Relaxed structures: In5Ga3Te2Se6

In In5Ga3Te2Se6, one Se atom in 12 (site 3 of 6) was replaced by Cl or Bi. All runs used one cell of 32 atoms, in which the atoms and the lattice relaxed.

In5Ga3Te2Se6 (P1), relaxed in r2SCAN+D3(BJ):
32
Lattice="-0.0007 -8.0123 -0.0003 8.5199 -2.0024 0.0629 -1.7439 -4.0057 13.7143" pbc="T T T"
Se 4.39 -8.012 0.737
Se 4.391 -4.005 0.737
Se 0.873 -6.01 1.153
Se 0.873 -2.003 1.153
In 5.496 -8.012 3.132
In 5.496 -4.006 3.133
Ga -0.415 -6.009 3.258
Ga -0.415 -2.003 3.258
Se 4.071 -10.015 4.105
Se 4.071 -6.009 4.105
Te 0.756 -8.012 4.542
Te 0.757 -4.006 4.542
In 4.929 -10.015 6.588
In 4.929 -6.009 6.588
In -0.85 -8.012 6.887
In -0.85 -4.006 6.887
Se 3.515 -8.012 7.569
Se 3.516 -4.006 7.569
Se 0.187 -10.015 8.26
Se 0.188 -6.009 8.26
Ga 4.377 -12.018 9.867
Ga 4.378 -8.011 9.867
In 6.959 -12.018 10.334
In 6.96 -8.011 10.335
Te 2.986 -10.014 10.879
Te 2.986 -6.008 10.879
Se -0.494 -8.012 11.663
Se -0.493 -4.006 11.664
In 4.075 -10.014 13.491
In 4.075 -6.008 13.491
Ga 6.674 -10.014 13.77
Ga 6.674 -6.008 13.77

In5Ga3Te2Se6 (P1), relaxed in rVV10:
32
Lattice="-0.0014 -8.2052 -0.0008 8.4364 -2.0499 0.0203 -1.7979 -4.1015 14.0315" pbc="T T T"
Ga 8.375 -6.153 0.027
Ga 8.376 -2.05 0.027
Se 4.268 -8.204 0.716
Se 4.268 -4.101 0.716
Se 0.945 -6.154 1.192
Se 0.945 -2.052 1.192
In 5.392 -8.204 3.164
In 5.392 -4.101 3.165
Ga -0.386 -6.154 3.339
Ga -0.385 -2.051 3.339
Se 3.942 -10.255 4.154
Se 3.943 -6.152 4.155
Te 0.798 -8.205 4.658
Te 0.799 -4.103 4.658
In 4.8 -10.255 6.699
In 4.801 -6.152 6.7
In -0.845 -8.205 7.043
In -0.844 -4.102 7.044
Se 3.365 -8.203 7.71
Se 3.366 -4.1 7.71
Se 0.205 -10.257 8.447
Se 0.206 -6.154 8.447
Ga 4.243 -12.306 10.065
Ga 4.243 -8.203 10.065
In 6.875 -12.306 10.541
In 6.876 -8.203 10.541
Te 2.828 -10.254 11.1
Te 2.829 -6.152 11.101
Se -0.476 -8.205 11.942
Se -0.475 -4.102 11.943
In 3.924 -10.254 13.768
In 3.925 -6.151 13.769

In5Ga3Te2Se6 (P1), relaxed in r2SCAN+D4:
32
Lattice="-0.0005 -8.0207 -0.0004 8.5721 -2.0047 0.0714 -1.7409 -4.0097 13.7299" pbc="T T T"
Se 4.433 -8.02 0.748
Se 4.433 -4.01 0.748
Se 0.86 -6.016 1.15
Se 0.86 -2.005 1.15
In 5.538 -8.02 3.146
In 5.538 -4.01 3.146
Ga 8.149 -8.02 3.332
Ga 8.149 -4.01 3.332
Se 4.115 -10.025 4.122
Se 4.115 -6.015 4.122
Te 0.753 -8.021 4.542
Te 0.753 -4.01 4.542
In 4.979 -10.025 6.605
In 4.98 -6.015 6.605
In -0.848 -8.021 6.894
In -0.848 -4.01 6.894
Se 3.563 -8.02 7.584
Se 3.563 -4.009 7.585
Se 0.186 -10.026 8.27
Se 0.186 -6.016 8.27
Ga 4.42 -12.03 9.885
Ga 4.42 -8.02 9.885
In 7.005 -12.03 10.352
In 7.005 -8.02 10.353
Te 3.027 -10.025 10.897
Te 3.027 -6.015 10.897
Se -0.502 -8.02 11.674
Se -0.501 -4.01 11.674
In 4.116 -10.025 13.512
In 4.116 -6.014 13.512
Ga 6.717 -10.025 13.789
Ga 6.718 -6.015 13.789

Cl substituting for Se (site 3 of 6) in In5Ga3Te2Se6 (P1), 1 in 12, relaxed in r2SCAN+D3(BJ):
32
Lattice="0.0081 -8.0416 0.0119 8.5317 -2.0185 0.1075 -1.6715 -4.0392 13.6854" pbc="T T T"
Se 4.387 -8.054 0.784
Se 4.374 -4.031 0.797
Se 0.858 -6.029 1.121
Se 0.857 -2.004 1.121
In 5.509 -8.047 3.176
In 5.494 -4.025 3.198
Ga 8.125 -8.053 3.341
Ga 8.115 -4.031 3.342
Se 4.067 -10.041 4.169
Se 4.069 -6.053 4.165
Te 0.801 -8.041 4.486
Te 0.805 -4.021 4.466
In 5.059 -10.214 6.578
In 5.057 -5.93 6.586
In -0.731 -3.976 6.843
In -0.74 -8.082 6.856
Se 3.516 -4.043 7.588
Cl 3.718 -8.089 7.686
Se 0.232 -6.031 8.207
Se 0.288 -10.043 8.29
Ga 4.42 -12.081 9.898
Ga 4.456 -8.06 10.058
In 7.062 -8.066 10.35
In 7.012 -12.091 10.355
Te 3.009 -10.075 10.897
Te 2.994 -6.047 10.875
Se -0.447 -8.066 11.622
Se -0.443 -4.026 11.616
In 4.136 -10.073 13.518
In 4.128 -6.07 13.5
Ga 6.74 -10.072 13.786
Ga 6.734 -6.062 13.775

Cl substituting for Se (site 3 of 6) in In5Ga3Te2Se6 (P1), 1 in 12, relaxed in rVV10:
32
Lattice="0.0106 -8.274 0.0078 8.4463 -2.0796 0.062 -1.7283 -4.148 13.9814" pbc="T T T"
Ga 8.377 -6.222 0.086
Ga 8.371 -2.081 0.081
Se 4.257 -8.28 0.733
Se 4.249 -4.145 0.748
Se 0.945 -6.21 1.169
Se 0.936 -2.064 1.163
In 5.398 -8.282 3.179
In 5.386 -4.139 3.188
Ga -0.38 -6.213 3.314
Ga -0.388 -2.068 3.309
Se 3.935 -10.338 4.186
Se 3.938 -6.224 4.185
Te 0.842 -8.276 4.596
Te 0.826 -4.135 4.589
In 4.891 -10.44 6.683
In 4.908 -6.109 6.671
In -0.743 -8.298 7.005
In -0.736 -4.158 7.011
Se 3.369 -4.155 7.702
Cl 3.579 -8.263 7.761
Se 0.265 -10.355 8.428
Se 0.27 -6.23 8.401
Ga 4.289 -12.42 10.075
Ga 4.339 -8.285 10.277
In 6.928 -12.439 10.558
In 7.014 -8.306 10.582
Te 2.834 -10.365 11.072
Te 2.838 -6.208 11.078
Se -0.402 -8.317 11.901
Se -0.409 -4.123 11.895
In 3.985 -10.356 13.752
In 3.98 -6.224 13.758

Cl substituting for Se (site 3 of 6) in In5Ga3Te2Se6 (P1), 1 in 12, relaxed in r2SCAN+D4:
32
Lattice="0.0079 -8.0511 0.0123 8.5798 -2.0206 0.1114 -1.6754 -4.0447 13.7083" pbc="T T T"
Se 4.426 -8.065 0.792
Se 4.414 -4.036 0.805
Se 0.843 -6.035 1.12
Se 0.844 -2.006 1.119
In 5.545 -8.057 3.188
In 5.531 -4.031 3.209
Ga 8.155 -4.036 3.349
Ga 8.164 -8.062 3.35
Se 4.104 -10.054 4.184
Se 4.107 -6.06 4.18
Te 0.794 -8.05 4.491
Te 0.799 -4.026 4.47
In 5.103 -10.234 6.59
In 5.095 -5.939 6.604
In -0.742 -8.088 6.868
In -0.736 -3.975 6.851
Se 3.556 -4.047 7.605
Cl 3.764 -8.109 7.706
Se 0.223 -6.032 8.22
Se 0.281 -10.053 8.305
Ga 4.456 -12.096 9.918
Ga 4.493 -8.072 10.08
In 7.051 -12.104 10.374
In 7.102 -8.075 10.371
Te 3.043 -10.088 10.918
Te 3.029 -6.056 10.894
Se -0.459 -8.076 11.641
Se -0.455 -4.03 11.634
In 4.166 -10.086 13.543
In 4.159 -6.078 13.524
Ga 6.773 -10.083 13.808
Ga 6.767 -6.07 13.796

Bi substituting for Se (site 3 of 6) in In5Ga3Te2Se6 (P1), 1 in 12, spin-polarized, relaxed in r2SCAN+D3(BJ):
32
Lattice="0.03 -8.0351 0.0047 8.4891 -2.0386 0.0261 -1.7846 -4.0189 13.9039" pbc="T T T"
Ga 8.473 -10.06 0.047
Ga 8.462 -6.056 0.039
Se 4.432 -4.051 0.682
Se 4.428 -8.063 0.761
Se 0.949 -6.014 1.196
Se 0.943 -2 1.169
In 5.532 -4.046 3.079
In 5.51 -8.057 3.155
Ga -0.362 -6.008 3.294
Ga -0.352 -2.015 3.271
Se 4.122 -10.111 4.06
Se 4.11 -6.018 4.077
Te 0.758 -8.025 4.612
Te 0.789 -4.007 4.614
In 4.83 -10.027 6.605
In 4.879 -6.09 6.601
In 7.569 -10.091 6.975
In -0.857 -3.999 6.957
Bi 3.056 -8.043 7.628
Se 3.509 -4.066 7.66
Se 0.156 -10.019 8.384
Se 0.071 -6.033 8.382
Ga 4.352 -12.084 9.978
Ga 4.276 -8.063 10.01
In 6.934 -12.077 10.479
In 6.866 -8.06 10.503
Te 2.982 -10.112 11.086
Te 2.964 -6.023 11.089
Se -0.495 -8.027 11.842
Se -0.516 -4.006 11.844
In 4.075 -10.096 13.68
In 4.056 -6.03 13.682

Bi substituting for Se (site 3 of 6) in In5Ga3Te2Se6 (P1), 1 in 12, spin-polarized, relaxed in rVV10:
32
Lattice="0.0229 -8.2598 -0.0007 8.4123 -2.0883 -0.0175 -1.8425 -4.1235 14.2222" pbc="T T T"
Ga 0.022 -8.246 0.027
Ga 0.017 -4.132 0.02
Se 4.316 -8.279 0.737
Se 4.325 -4.158 0.656
Se 1.013 -6.184 1.23
Se 1.01 -2.059 1.201
In 5.433 -4.156 3.111
In 5.403 -8.273 3.191
Ga -0.32 -2.075 3.348
Ga -0.337 -6.172 3.372
Se 3.993 -10.39 4.091
Se 3.99 -6.176 4.13
Te 0.774 -8.251 4.723
Te 0.836 -4.121 4.721
In 4.643 -10.307 6.714
In 4.761 -6.247 6.722
In 7.436 -10.37 7.076
In -0.841 -4.107 7.115
Bi 2.922 -8.242 7.763
Se 3.37 -4.186 7.81
Se 0.163 -10.286 8.563
Se 0.071 -6.217 8.559
Ga 4.217 -12.406 10.177
Ga 4.139 -8.268 10.212
In 6.855 -12.401 10.684
In 6.788 -8.269 10.712
Te 2.826 -10.378 11.304
Te 2.812 -6.174 11.315
Se -0.477 -8.246 12.118
Se -0.495 -4.11 12.124
In 3.927 -10.365 13.952
In 3.909 -6.183 13.963

Bi substituting for Se (site 3 of 6) in In5Ga3Te2Se6 (P1), 1 in 12, spin-polarized, relaxed in r2SCAN+D4:
32
Lattice="0.0325 -8.0474 0.005 8.5311 -2.0442 0.0339 -1.7795 -4.025 13.9211" pbc="T T T"
Ga 8.498 -6.066 0.044
Ga 8.509 -10.077 0.052
Se 4.469 -4.06 0.693
Se 4.467 -8.078 0.771
Se 0.942 -6.022 1.194
Se 0.935 -2.002 1.167
In 5.569 -4.054 3.092
In 5.548 -8.072 3.168
Ga -0.363 -6.016 3.297
Ga -0.355 -2.016 3.274
Se 4.163 -10.13 4.076
Se 4.149 -6.03 4.093
Te 0.759 -8.035 4.615
Te 0.786 -4.011 4.617
In 4.871 -10.042 6.622
In 4.916 -6.104 6.619
In 7.614 -10.105 6.991
In -0.857 -4.005 6.966
Bi 3.088 -8.06 7.64
Se 3.551 -4.074 7.677
Se 0.157 -10.032 8.392
Se 0.073 -6.04 8.392
Ga 4.392 -12.106 9.998
Ga 4.308 -8.079 10.026
In 6.977 -12.097 10.499
In 6.903 -8.074 10.519
Te 3.02 -10.132 11.106
Te 3.002 -6.036 11.109
Se -0.499 -8.036 11.853
Se -0.521 -4.013 11.854
In 4.114 -10.114 13.703
In 4.094 -6.042 13.705
